Relaxed structures: BiSbSe2I2

In BiSbSe2I2, every I atom was replaced by Cl or Br. Each began in the structure of BiSbSe2I2, and the atoms and the lattice relaxed within its symmetry.

BiSbSe2Br2 (P21/m), held on the lattice of BiSbSe2I2, relaxed in PBE+D3(BJ) (VASP):
{"group": "P2_1/m", "cell": {"a": 8.626, "b": 4.159, "c": 10.504, "beta": 90.12}, "sites": [["Bi", "2e", 0.3858, 0.25, 0.6384], ["Br", "2e", 0.028, 0.75, 0.6963], ["Br", "2e", 0.4782, 0.25, 0.1826], ["Sb", "2e", 0.1108, 0.75, 0.1343], ["Se", "2e", 0.1738, 0.25, 0.9606], ["Se", "2e", 0.3186, 0.75, 0.4564]]}
